CsGeVO4 (Pnma)

The starting structure is that of CsAlSiO4 (Pnma), with Al replaced by V, and Si replaced by Ge.

VASP relaxed the atoms and the lattice in PBE+U, with PBE PAW potentials (O, V_pv, Ge_d, Cs_sv), a 520 eV cutoff, Gaussian smearing of 0.05 eV, U = 3.25 eV on V d and 3×4×2 k-points along the computed cell's own vectors. r2SCAN was run once at that geometry, with no U, from the same starting spins. The spins are collinear and spin–orbit coupling is left out, so no moment has an orbital part. An atom's moment is the part within a sphere round it, so the atoms' moments needn't add up to the cell's. In a test, such moments on V to Ni lay typically 0.2 to 0.4 μB from measured ordered moments. In a test, a search of spin orders like the one below ended with antiparallel spins for three in four known antiferromagnets, and with parallel ones for seven in eight ferromagnets.

Computing times, on virtual CPUs of a shared Intel Xeon server
Method | k-points | Work | Runs | Total CPU time
PBE+U (VASP) | 3×4×2 | 1 cell of 28 atoms, relaxed | 4 | 3.6 h
r2SCAN (VASP) | 3×4×2 | 1 cell of 28 atoms, fixed geometry | 1 | 1.7 h
A total includes any relaxation, mostly from another method's geometry, and further runs for band edges, spin states, other properties or references, whose cells and meshes can differ.

A machine-learned potential finds that the relaxed structure, once disturbed, distorts and gains about 14 meV per atom or more. The PBE+U formation energy is against the pure elements, each relaxed by the same method but with no U on V. It includes the fitted corrections of Wang et al. (2021) that the Materials Project uses: −0.687 eV for each O and −1.700 eV for each V. In a test on known compounds, such values lay typically 0.05 eV per atom from measured enthalpies, and over 0.18 in one case of ten. It doesn't show whether the crystal is stable against other compounds.

The crystal is orthorhombic, Pnma (No. 62), with a = 9.241 Å, b = 5.916 Å, c = 10.166 Å. These and the sites are of the conventional cell, and the computed one has 28 atoms.

Element | Site | Position | Spin moment in PBE+U (μB) | Spin moment in r2SCAN (μB)
O | 4c | 0.2017, 3/4, 0.2728 | 0.00 | 0.01
O | 8d | 0.2237, 0.0078, 0.5347 | 0.00 | 0.01
O | 4c | 0.0035, 3/4, 0.0591 | 0.01 | 0.02
V | 4c | 0.2015, 1/4, 0.9384 | 1.86 | 1.81
Ge | 4c | 0.1877, 3/4, 0.0995 | 0.01 | 0.02
Cs | 4c | 0.0241, 1/4, 0.3118 | 0.00 | 0.00

Net spin moment of the 28-atom cell: PBE+U gives 8.00 μB, r2SCAN gives 8.01 μB
Formation energy: PBE+U gives −2.240 eV/atom
Volume: PBE+U gives 19.85 Å³ per atom

In PBE+U the state given has parallel spins, and a gap at the computed k-points. Its spins started with sizes of 3 μB on V. The crystal was first relaxed from a start with parallel spins, and two other patterns of signs were then tried at that geometry. The first state is the one given. The nearest other had antiparallel spins that cancel, and lay 1 meV per atom of V above it. So small a difference leaves the true order open. The relaxation kept the symmetry of the atoms and their starting spins. Any distortions of under 0.02 Å were then averaged out.